Relaxed structures: Sc4IrPt2Zn

In Sc4IrPt2Zn, one Sc atom in 16 (8-fold site) was replaced by Mg, Zr or La. All runs used one cell of 32 atoms, in which the atoms and the lattice relaxed.

Sc4IrPt2Zn (R-3m), relaxed in optPBE-vdW (VASP):
{"group": "R-3m", "cell": {"a": 4.66, "c": 22.931}, "sites": [["Ir", "3a", 0, 0, 0], ["Pt", "6c", 0, 0, 0.2473], ["Sc", "6c", 0, 0, 0.122], ["Sc", "6c", 0, 0, 0.3722], ["Zn", "3b", 0, 0, 0.5]]}

Mg substituting for Sc (8-fold site) in Sc4IrPt2Zn (R-3m), 1 in 16, relaxed in r2SCAN (our DFT code):
{"group": "R3m", "cell": {"a": 9.213, "c": 22.772}, "sites": [["Ir", "3a", 0, 0, 0.0021], ["Ir", "9b", 0.0024, 0.5012, 0.0001], ["Mg", "3a", 0, 0, 0.8777], ["Pt", "3a", 0, 0, 0.2507], ["Pt", "3a", 0, 0, 0.7491], ["Pt", "9b", 0.0073, 0.5036, 0.2484], ["Pt", "9b", 0.167, 0.334, 0.0837], ["Sc", "3a", 0, 0, 0.1236], ["Sc", "3a", 0, 0, 0.3732], ["Sc", "3a", 0, 0, 0.6273], ["Sc", "9b", 0.0019, 0.5009, 0.8775], ["Sc", "9b", 0.0049, 0.5024, 0.6263], ["Sc", "9b", 0.167, 0.3341, 0.7059], ["Sc", "9b", 0.1673, 0.3345, 0.456], ["Zn", "3a", 0, 0, 0.5009], ["Zn", "9b", 0.0076, 0.5038, 0.5005]]}

Mg substituting for Sc (8-fold site) in Sc4IrPt2Zn (R-3m), 1 in 16, relaxed in PBEsol (our DFT code):
{"group": "R3m", "cell": {"a": 9.15, "c": 22.59}, "sites": [["Ir", "3a", 0, 0, 0.0023], ["Ir", "9b", 0.0025, 0.5013, 0.0002], ["Mg", "3a", 0, 0, 0.8773], ["Pt", "3a", 0, 0, 0.2512], ["Pt", "3a", 0, 0, 0.7487], ["Pt", "9b", 0.0078, 0.5039, 0.2488], ["Pt", "9b", 0.167, 0.3339, 0.0834], ["Sc", "3a", 0, 0, 0.1237], ["Sc", "3a", 0, 0, 0.3735], ["Sc", "3a", 0, 0, 0.6272], ["Sc", "9b", 0.0018, 0.5009, 0.8774], ["Sc", "9b", 0.0049, 0.5025, 0.6261], ["Sc", "9b", 0.167, 0.3341, 0.706], ["Sc", "9b", 0.1673, 0.3346, 0.4562], ["Zn", "3a", 0, 0, 0.5009], ["Zn", "9b", 0.006, 0.503, 0.5002]]}

Mg substituting for Sc (8-fold site) in Sc4IrPt2Zn (R-3m), 1 in 16, relaxed in optPBE-vdW (VASP):
{"group": "R3m", "cell": {"a": 9.291, "c": 22.929}, "sites": [["Ir", "3a", 0, 0, 0.0022], ["Ir", "9b", 0.0026, 0.5013, 0.0002], ["Mg", "3a", 0, 0, 0.878], ["Pt", "3a", 0, 0, 0.2496], ["Pt", "3a", 0, 0, 0.7496], ["Pt", "9b", 0.0074, 0.5037, 0.2478], ["Pt", "9b", 0.167, 0.334, 0.0847], ["Sc", "3a", 0, 0, 0.1233], ["Sc", "3a", 0, 0, 0.3727], ["Sc", "3a", 0, 0, 0.6274], ["Sc", "9b", 0.0014, 0.5007, 0.8777], ["Sc", "9b", 0.0048, 0.5024, 0.6267], ["Sc", "9b", 0.167, 0.334, 0.7056], ["Sc", "9b", 0.1674, 0.3347, 0.4558], ["Zn", "3a", 0, 0, 0.5003], ["Zn", "9b", 0.0063, 0.5032, 0.5004]]}

Mg substituting for Sc (8-fold site) in Sc4IrPt2Zn (R-3m), 1 in 16, relaxed in HSE06 (our DFT code):
{"group": "R3m", "cell": {"a": 9.216, "c": 22.827}, "sites": [["Ir", "3a", 0, 0, 0.9981], ["Ir", "9b", 0.1677, 0.3354, 0.3332], ["Mg", "3a", 0, 0, 0.1216], ["Pt", "3a", 0, 0, 0.2518], ["Pt", "3a", 0, 0, 0.7481], ["Pt", "9b", 0.0004, 0.5002, 0.2508], ["Pt", "9b", 0.1705, 0.3411, 0.0839], ["Sc", "3a", 0, 0, 0.3725], ["Sc", "3a", 0, 0, 0.6268], ["Sc", "3a", 0, 0, 0.8769], ["Sc", "9b", 0.0003, 0.5001, 0.878], ["Sc", "9b", 0.0008, 0.5004, 0.6276], ["Sc", "9b", 0.1678, 0.3356, 0.4554], ["Sc", "9b", 0.1688, 0.3377, 0.7068], ["Zn", "3a", 0, 0, 0.4984], ["Zn", "9b", 0.1709, 0.3418, 0.8329]]}

Zr substituting for Sc (8-fold site) in Sc4IrPt2Zn (R-3m), 1 in 16, relaxed in r2SCAN (our DFT code):
{"group": "R3m", "cell": {"a": 9.27, "c": 22.768}, "sites": [["Ir", "3a", 0, 0, 0.9992], ["Ir", "9b", 0.1672, 0.3344, 0.3331], ["Pt", "3a", 0, 0, 0.248], ["Pt", "3a", 0, 0, 0.7545], ["Pt", "9b", 0.0019, 0.501, 0.7522], ["Pt", "9b", 0.1682, 0.3363, 0.5808], ["Sc", "3a", 0, 0, 0.1223], ["Sc", "3a", 0, 0, 0.3727], ["Sc", "3a", 0, 0, 0.6281], ["Sc", "9b", 0.0006, 0.5003, 0.3724], ["Sc", "9b", 0.0022, 0.5011, 0.1218], ["Sc", "9b", 0.1668, 0.3336, 0.2112], ["Sc", "9b", 0.168, 0.3359, 0.9613], ["Zn", "3a", 0, 0, 0.5011], ["Zn", "9b", 0.1675, 0.3349, 0.8327], ["Zr", "3a", 0, 0, 0.8777]]}

Zr substituting for Sc (8-fold site) in Sc4IrPt2Zn (R-3m), 1 in 16, relaxed in PBEsol (our DFT code):
{"group": "R3m", "cell": {"a": 9.198, "c": 22.58}, "sites": [["Ir", "3a", 0, 0, 0.0007], ["Ir", "9b", 0.0003, 0.5002, 0.0002], ["Pt", "3a", 0, 0, 0.2461], ["Pt", "3a", 0, 0, 0.7514], ["Pt", "9b", 0.0012, 0.5006, 0.752], ["Pt", "9b", 0.1679, 0.3359, 0.5817], ["Sc", "3a", 0, 0, 0.372], ["Sc", "3a", 0, 0, 0.6271], ["Sc", "3a", 0, 0, 0.8775], ["Sc", "9b", 0.0024, 0.5012, 0.3723], ["Sc", "9b", 0.1667, 0.3334, 0.4557], ["Sc", "9b", 0.167, 0.3339, 0.9609], ["Sc", "9b", 0.1678, 0.3356, 0.2114], ["Zn", "3a", 0, 0, 0.4987], ["Zn", "9b", 0.0012, 0.5006, 0.5007], ["Zr", "3a", 0, 0, 0.1224]]}

Zr substituting for Sc (8-fold site) in Sc4IrPt2Zn (R-3m), 1 in 16, relaxed in optPBE-vdW (VASP):
{"group": "R3m", "cell": {"a": 9.342, "c": 22.941}, "sites": [["Ir", "3a", 0, 0, 0.0005], ["Ir", "9b", 0.0004, 0.5002, 0.0002], ["Pt", "3a", 0, 0, 0.2437], ["Pt", "3a", 0, 0, 0.7529], ["Pt", "9b", 0.0005, 0.5003, 0.7547], ["Pt", "9b", 0.168, 0.3361, 0.5799], ["Sc", "3a", 0, 0, 0.3713], ["Sc", "3a", 0, 0, 0.6276], ["Sc", "3a", 0, 0, 0.8778], ["Sc", "9b", 0.0021, 0.501, 0.3716], ["Sc", "9b", 0.1668, 0.3336, 0.4551], ["Sc", "9b", 0.167, 0.334, 0.9615], ["Sc", "9b", 0.1678, 0.3356, 0.212], ["Zn", "3a", 0, 0, 0.4982], ["Zn", "9b", 0.0007, 0.5003, 0.5005], ["Zr", "3a", 0, 0, 0.1213]]}

Zr substituting for Sc (8-fold site) in Sc4IrPt2Zn (R-3m), 1 in 16, relaxed in HSE06 (our DFT code):
{"group": "R3m", "cell": {"a": 9.271, "c": 22.801}, "sites": [["Ir", "3a", 0, 0, 0.0011], ["Ir", "9b", 0.0014, 0.5007, 0.0002], ["Pt", "3a", 0, 0, 0.2484], ["Pt", "3a", 0, 0, 0.7504], ["Pt", "9b", 0.0062, 0.5031, 0.7496], ["Pt", "9b", 0.1672, 0.3344, 0.5831], ["Sc", "3a", 0, 0, 0.3726], ["Sc", "3a", 0, 0, 0.6276], ["Sc", "3a", 0, 0, 0.8781], ["Sc", "9b", 0.0013, 0.5006, 0.1219], ["Sc", "9b", 0.0026, 0.5013, 0.3722], ["Sc", "9b", 0.1669, 0.3338, 0.9607], ["Sc", "9b", 0.1674, 0.3347, 0.2115], ["Zn", "3a", 0, 0, 0.5004], ["Zn", "9b", 0.0027, 0.5014, 0.5004], ["Zr", "3a", 0, 0, 0.1228]]}

La substituting for Sc (8-fold site) in Sc4IrPt2Zn (R-3m), 1 in 16, relaxed in r2SCAN (our DFT code):
{"group": "R3m", "cell": {"a": 9.331, "c": 22.945}, "sites": [["Ir", "3a", 0, 0, 0.9964], ["Ir", "9b", 0.1688, 0.3376, 0.3323], ["La", "3a", 0, 0, 0.1222], ["Pt", "3a", 0, 0, 0.254], ["Pt", "3a", 0, 0, 0.7536], ["Pt", "9b", 0.0009, 0.5004, 0.2478], ["Pt", "9b", 0.1775, 0.355, 0.0824], ["Sc", "3a", 0, 0, 0.3722], ["Sc", "3a", 0, 0, 0.6276], ["Sc", "3a", 0, 0, 0.8814], ["Sc", "9b", 0.0047, 0.5023, 0.3711], ["Sc", "9b", 0.1669, 0.3339, 0.4555], ["Sc", "9b", 0.167, 0.3341, 0.9608], ["Sc", "9b", 0.1675, 0.335, 0.2121], ["Zn", "3a", 0, 0, 0.4997], ["Zn", "9b", 0.0203, 0.5101, 0.5024]]}

La substituting for Sc (8-fold site) in Sc4IrPt2Zn (R-3m), 1 in 16, relaxed in PBEsol (our DFT code):
{"group": "R3m", "cell": {"a": 9.257, "c": 22.75}, "sites": [["Ir", "3a", 0, 0, 0.0037], ["Ir", "9b", 0.0039, 0.5019, 0.0009], ["La", "3a", 0, 0, 0.8777], ["Pt", "3a", 0, 0, 0.2474], ["Pt", "3a", 0, 0, 0.746], ["Pt", "9b", 0.0204, 0.5102, 0.2513], ["Pt", "9b", 0.1673, 0.3346, 0.0849], ["Sc", "3a", 0, 0, 0.1192], ["Sc", "3a", 0, 0, 0.3725], ["Sc", "3a", 0, 0, 0.6278], ["Sc", "9b", 0.0006, 0.5003, 0.3727], ["Sc", "9b", 0.0007, 0.5003, 0.8777], ["Sc", "9b", 0.0015, 0.5007, 0.1215], ["Sc", "9b", 0.1687, 0.3373, 0.9619], ["Zn", "3a", 0, 0, 0.5004], ["Zn", "9b", 0.1761, 0.3522, 0.831]]}

La substituting for Sc (8-fold site) in Sc4IrPt2Zn (R-3m), 1 in 16, relaxed in optPBE-vdW (VASP):
{"group": "R3m", "cell": {"a": 9.408, "c": 23.107}, "sites": [["Ir", "3a", 0, 0, 0.0046], ["Ir", "9b", 0.0046, 0.5023, 0.0009], ["La", "3a", 0, 0, 0.879], ["Pt", "3a", 0, 0, 0.2464], ["Pt", "3a", 0, 0, 0.7474], ["Pt", "9b", 0.0232, 0.5116, 0.2489], ["Pt", "9b", 0.1671, 0.3341, 0.0865], ["Sc", "3a", 0, 0, 0.1194], ["Sc", "3a", 0, 0, 0.3724], ["Sc", "3a", 0, 0, 0.6283], ["Sc", "9b", 0.0004, 0.5002, 0.3718], ["Sc", "9b", 0.0015, 0.5007, 0.878], ["Sc", "9b", 0.0021, 0.5011, 0.1208], ["Sc", "9b", 0.1691, 0.3383, 0.9628], ["Zn", "3a", 0, 0, 0.5005], ["Zn", "9b", 0.1751, 0.3501, 0.8308]]}

La substituting for Sc (8-fold site) in Sc4IrPt2Zn (R-3m), 1 in 16, relaxed in HSE06 (our DFT code):
{"group": "R3m", "cell": {"a": 9.325, "c": 23.045}, "sites": [["Ir", "3a", 0, 0, 0.0036], ["Ir", "9b", 0.0036, 0.5018, 0.0009], ["La", "3a", 0, 0, 0.8775], ["Pt", "3a", 0, 0, 0.2487], ["Pt", "3a", 0, 0, 0.745], ["Pt", "9b", 0.0195, 0.5097, 0.2528], ["Pt", "9b", 0.1672, 0.3344, 0.0837], ["Sc", "3a", 0, 0, 0.1181], ["Sc", "3a", 0, 0, 0.3722], ["Sc", "3a", 0, 0, 0.6279], ["Sc", "9b", 0.0004, 0.5002, 0.8785], ["Sc", "9b", 0.0011, 0.5005, 0.3727], ["Sc", "9b", 0.0016, 0.5008, 0.1207], ["Sc", "9b", 0.1688, 0.3377, 0.9621], ["Zn", "3a", 0, 0, 0.5003], ["Zn", "9b", 0.1763, 0.3526, 0.8308]]}
